Relaxed structures: Ta2MoZn

One point defect at a time was put into Ta2MoZn: Zn vacancy; Ta-on-Zn antisite; Zn-on-Ta antisite. The perfect cell has 32 atoms. Its lattice was held, and the atoms relaxed.

A neutral Zn vacancy in Ta2MoZn (P4/mmm), 32-atom cell, relaxed in r2SCAN:
{"group": "I4/mmm", "cell": {"a": 9.254, "c": 12.188}, "sites": [["Mo", "4d", 0, 0.5, 0.25], ["Mo", "4e", 0, 0, 0.253], ["Mo", "8f", 0.25, 0.25, 0.25], ["Ta", "16n", 0, 0.2434, 0.1251], ["Ta", "16n", 0, 0.251, 0.3732], ["Zn", "2b", 0, 0, 0.5], ["Zn", "4c", 0, 0.5, 0], ["Zn", "8h", 0.2494, 0.2494, 0]]}

A neutral Ta-on-Zn antisite in Ta2MoZn (P4/mmm), 32-atom cell, relaxed in r2SCAN:
{"group": "I4/mmm", "cell": {"a": 9.254, "c": 12.188}, "sites": [["Mo", "4d", 0, 0.5, 0.25], ["Mo", "4e", 0, 0, 0.2591], ["Mo", "8f", 0.25, 0.25, 0.25], ["Ta", "2a", 0, 0, 0], ["Ta", "16n", 0, 0.2502, 0.3762], ["Ta", "16n", 0, 0.2506, 0.1294], ["Zn", "2b", 0, 0, 0.5], ["Zn", "4c", 0, 0.5, 0], ["Zn", "8h", 0.2449, 0.2449, 0]]}

A neutral Zn-on-Ta antisite in Ta2MoZn (P4/mmm), 32-atom cell, relaxed in r2SCAN:
{"group": "I4mm", "cell": {"a": 9.254, "c": 12.188}, "sites": [["Mo", "8d", 0, 0.2502, 0.4998], ["Mo", "8d", 0, 0.2516, 0.0004], ["Ta", "2a", 0, 0, 0.1184], ["Ta", "2a", 0, 0, 0.3754], ["Ta", "2a", 0, 0, 0.6174], ["Ta", "4b", 0, 0.5, 0.1271], ["Ta", "4b", 0, 0.5, 0.3769], ["Ta", "8c", 0.2494, 0.2494, 0.8773], ["Ta", "8c", 0.2499, 0.2499, 0.6222], ["Zn", "2a", 0, 0, 0.8753], ["Zn", "8d", 0, 0.2415, 0.7527], ["Zn", "8d", 0, 0.2481, 0.249]]}
